Orthorhombic Ni6Cu5Al from first principles

The starting structure is a calculated one from the Alexandria database (agm006132928).

How was it computed?
Structure relaxed by r2SCAN in the program VASP. Also run on that structure: EV93 (VASP) and all-electron PBEsol (FLEUR). Relaxed separately: the machine-learned potential PET-OMat-S.

Computing times, on virtual CPUs of a shared Intel Xeon server
Method | k-points | One run
r2SCAN (VASP) | 9×9×9 | not given
r2SCAN (GPAW) | 9×9×9 | 38 min on 8 CPUs
EV93 (VASP) | 9×9×9 | not given
PBEsol (FLEUR) | 9×9×9 | not given
PET-OMat-S | n/a | under 1 s on 1 CPU
One run is the wall time to compute the 12-atom cell from scratch, at fixed geometry with those k-points, plus any analysis of its bands, orbitals and charges, which differs between methods.

The properties listed below are for a state with no moment on Ni. EV93 is Engel and Vosko's GGA, whose exchange was fitted to atoms' potentials and not to energies. The density of states is a broadened average over interpolated bands, and can be 20% or more from the value at the Fermi level itself. The k-mesh alone can make changes of about 3% in the density of states, so its trend here is hardly resolved.

Where are the atoms?
{"space_group": "Immm (No. 71)", "abc_angstrom": [3.59, 6.866, 10.727], "angles": [90, 90, 90], "sites": [["Al", "2c", 0, 0, 0.5], ["Ni", "4g", 0, 0.2529, 0], ["Ni", "8l", 0, 0.2483, 0.3334], ["Cu", "2b", 0.5, 0, 0], ["Cu", "4i", 0, 0, 0.1653], ["Cu", "4j", 0, 0.5, 0.1701]]}

What is known of its stability?
At 0 K, PET-OMat-S finds no imaginary vibration in a supercell of 24 atoms.

What does the calculation predict?
Property | Method and value
Formation energy (eV/atom) | r2SCAN gives −0.081, PET-OMat-S gives −0.105
Volume per atom (Å³) | r2SCAN gives 11.02, PET-OMat-S gives 11.31
Bulk modulus (GPa) | PET-OMat-S gives 174
Density of states within 0.4 eV of E_F (states/eV per atom) | r2SCAN gives 1.01, EV93 gives 1.11, PBEsol gives 1.13

It has no band gap in r2SCAN, and the states at the Fermi level are mainly Ni d. The force field EAM disagrees on the bulk modulus, giving 124 GPa.